Relaxed structures: Ga8Se5S3

The amount of Si in Ga8Se5S3 was varied, by putting it in place of one Ga atom (site 3 of 8) in cells of 48 and 16 atoms. In each cell the atoms and the lattice relaxed.

Ga8Se5S3 (P3m1), relaxed in r2SCAN+D3(BJ) (VASP):
{"group": "P3m1", "cell": {"a": 3.688, "c": 31.709}, "sites": [["Ga", "1a", 0, 0, 0.713], ["Ga", "1a", 0, 0, 0.7895], ["Ga", "1b", "1/3", "2/3", 0.0464], ["Ga", "1b", "1/3", "2/3", 0.4576], ["Ga", "1b", "1/3", "2/3", 0.5343], ["Ga", "1b", "1/3", "2/3", 0.9697], ["Ga", "1c", "2/3", "1/3", 0.2089], ["Ga", "1c", "2/3", "1/3", 0.2856], ["S", "1a", 0, 0, 0.0784], ["S", "1b", "1/3", "2/3", 0.1768], ["S", "1c", "2/3", "1/3", 0.4255], ["Se", "1a", 0, 0, 0.9323], ["Se", "1b", "1/3", "2/3", 0.3229], ["Se", "1b", "1/3", "2/3", 0.6756], ["Se", "1b", "1/3", "2/3", 0.8269], ["Se", "1c", "2/3", "1/3", 0.5717]]}

Ga8Se5S3 (P3m1), relaxed in rev-vdW-DF2 (VASP):
{"group": "P3m1", "cell": {"a": 3.721, "c": 31.668}, "sites": [["Ga", "1a", 0, 0, 0.7128], ["Ga", "1a", 0, 0, 0.7901], ["Ga", "1b", "1/3", "2/3", 0.0464], ["Ga", "1b", "1/3", "2/3", 0.4573], ["Ga", "1b", "1/3", "2/3", 0.5348], ["Ga", "1b", "1/3", "2/3", 0.969], ["Ga", "1c", "2/3", "1/3", 0.2085], ["Ga", "1c", "2/3", "1/3", 0.286], ["S", "1a", 0, 0, 0.0791], ["S", "1b", "1/3", "2/3", 0.1758], ["S", "1c", "2/3", "1/3", 0.4245], ["Se", "1a", 0, 0, 0.9307], ["Se", "1b", "1/3", "2/3", 0.3241], ["Se", "1b", "1/3", "2/3", 0.6746], ["Se", "1b", "1/3", "2/3", 0.8283], ["Se", "1c", "2/3", "1/3", 0.573]]}

Si substituting for Ga (site 3 of 8) in Ga8Se5S3 (P3m1), 4.17% Si, spin-polarized, relaxed in r2SCAN+D3(BJ) (VASP):
{"group": "P31m", "cell": {"a": 6.375, "c": 31.566}, "sites": [["Ga", "1a", 0, 0, 0.7889], ["Ga", "2b", "1/3", "2/3", 0.7151], ["Ga", "2b", "1/3", "2/3", 0.7914], ["Ga", "3c", 0, 0.3333, 0.5351], ["Ga", "3c", 0, 0.3333, 0.4581], ["Ga", "3c", 0, 0.3339, 0.045], ["Ga", "3c", 0, 0.3339, 0.968], ["Ga", "3c", 0, 0.6663, 0.2087], ["Ga", "3c", 0, 0.6664, 0.2857], ["S", "1a", 0, 0, 0.0772], ["S", "2b", "1/3", "2/3", 0.0774], ["S", "3c", 0, 0.3332, 0.1764], ["S", "3c", 0, 0.6667, 0.4258], ["Se", "1a", 0, 0, 0.9304], ["Se", "2b", "1/3", "2/3", 0.9301], ["Se", "3c", 0, 0.3216, 0.6758], ["Se", "3c", 0, 0.3292, 0.8279], ["Se", "3c", 0, 0.3332, 0.3234], ["Se", "3c", 0, 0.6663, 0.5731], ["Si", "1a", 0, 0, 0.7119]]}

Si substituting for Ga (site 3 of 8) in Ga8Se5S3 (P3m1), 4.17% Si, spin-polarized, relaxed in rev-vdW-DF2 (VASP):
{"group": "P31m", "cell": {"a": 6.441, "c": 31.515}, "sites": [["Ga", "1a", 0, 0, 0.7887], ["Ga", "2b", "1/3", "2/3", 0.714], ["Ga", "2b", "1/3", "2/3", 0.7913], ["Ga", "3c", 0, 0.3332, 0.5359], ["Ga", "3c", 0, 0.3332, 0.4579], ["Ga", "3c", 0, 0.3336, 0.9679], ["Ga", "3c", 0, 0.3336, 0.0457], ["Ga", "3c", 0, 0.6667, 0.2083], ["Ga", "3c", 0, 0.6667, 0.2862], ["S", "1a", 0, 0, 0.0785], ["S", "2b", "1/3", "2/3", 0.0786], ["S", "3c", 0, 0.3333, 0.1754], ["S", "3c", 0, 0.6666, 0.4251], ["Se", "1a", 0, 0, 0.9293], ["Se", "2b", "1/3", "2/3", 0.9291], ["Se", "3c", 0, 0.3217, 0.674], ["Se", "3c", 0, 0.3288, 0.8284], ["Se", "3c", 0, 0.3333, 0.3246], ["Se", "3c", 0, 0.6661, 0.5746], ["Si", "1a", 0, 0, 0.7105]]}

Si substituting for Ga (site 3 of 8) in Ga8Se5S3 (P3m1), 12.5% Si, spin-polarized, relaxed in r2SCAN+D3(BJ) (VASP) (doubtful):
16
Lattice="3.6755 0 0 -1.8378 3.1831 0 0 0 31.5619" pbc="T T T"
Ga 0 2.122 1.409
S 0 0 2.431
S 0 2.122 5.564
Ga 1.838 1.061 6.587
Ga 1.838 1.061 9.019
Se 0 2.122 10.211
S 1.838 1.061 13.476
Ga 0 2.122 14.5
Ga 0 2.122 16.931
Se 1.838 1.061 18.128
Se 0 2.122 21.384
Si 0 0 22.518
Ga 0 0 24.87
Se 0 2.122 26.056
Se 0 0 29.347
Ga 0 2.122 30.54

Si substituting for Ga (site 3 of 8) in Ga8Se5S3 (P3m1), 12.5% Si, spin-polarized, relaxed in rev-vdW-DF2 (VASP):
16
Lattice="3.7087 0 0 -1.8544 3.2118 0 0 0 31.4461" pbc="T T T"
Ga 0 2.141 1.414
S 0 0 2.454
S 0 2.141 5.505
Ga 1.854 1.071 6.547
Ga 1.854 1.071 8.999
Se 0 2.141 10.214
S 1.854 1.071 13.39
Ga 0 2.141 14.432
Ga 0 2.141 16.888
Se 1.854 1.071 18.117
Se 0 2.141 21.228
Si 0 0 22.414
Ga 0 0 24.825
Se 0 2.141 26.023
Se 0 0 29.185
Ga 0 2.141 30.407
